Relaxed structures: MoVS4

A uniaxial stress strained MoVS4 along [1-100]. Positive strain is tensile. The atoms and the rest of the lattice relaxed, so that the only stress is the imposed one.

MoVS4 (P-6m2), -2% uniaxial strain along [1-100], spin-polarized, relaxed in rev-vdW-DF2 (VASP):
{"group": "Amm2", "cell": {"a": 12.106, "b": 3.181, "c": 5.371}, "sites": [["Mo", "2b", 0.5, 0, 0.3331], ["S", "4c", 0.1229, 0, 0.3353], ["S", "4c", 0.3698, 0, 0.9981], ["V", "2a", 0, 0, 0.0001]]}

MoVS4 (P-6m2), -1% uniaxial strain along [1-100], spin-polarized, relaxed in rev-vdW-DF2 (VASP):
{"group": "Amm2", "cell": {"a": 12.086, "b": 3.172, "c": 5.426}, "sites": [["Mo", "2b", 0.5, 0, 0.3332], ["S", "4c", 0.1228, 0, 0.3343], ["S", "4c", 0.37, 0, 0.9991], ["V", "2a", 0, 0, 0.0001]]}

MoVS4 (P-6m2), +1% uniaxial strain along [1-100], spin-polarized, relaxed in rev-vdW-DF2 (VASP):
{"group": "Amm2", "cell": {"a": 12.047, "b": 3.157, "c": 5.535}, "sites": [["Mo", "2b", 0.5, 0, 0.6665], ["S", "4c", 0.1227, 0, 0.6675], ["S", "4c", 0.3702, 0, 0.9991], ["V", "2a", 0, 0, 0.0001]]}

MoVS4 (P-6m2), +2% uniaxial strain along [1-100], spin-polarized, relaxed in rev-vdW-DF2 (VASP):
{"group": "Amm2", "cell": {"a": 12.03, "b": 3.15, "c": 5.59}, "sites": [["Mo", "2b", 0.5, 0, 0.6659], ["S", "4c", 0.1226, 0, 0.6689], ["S", "4c", 0.3704, 0, 0.9978], ["V", "2a", 0, 0, 0.0007]]}

MoVS4 (P-6m2), +2% uniaxial strain along [1-100], other dimensions held, spin-polarized, relaxed in rev-vdW-DF2 (VASP):
{"group": "Amm2", "cell": {"a": 12.067, "b": 3.164, "c": 5.59}, "sites": [["Mo", "2b", 0.5, 0, 0.666], ["S", "4c", 0.1221, 0, 0.6685], ["S", "4c", 0.3709, 0, 0.9982], ["V", "2a", 0, 0, 0.0006]]}
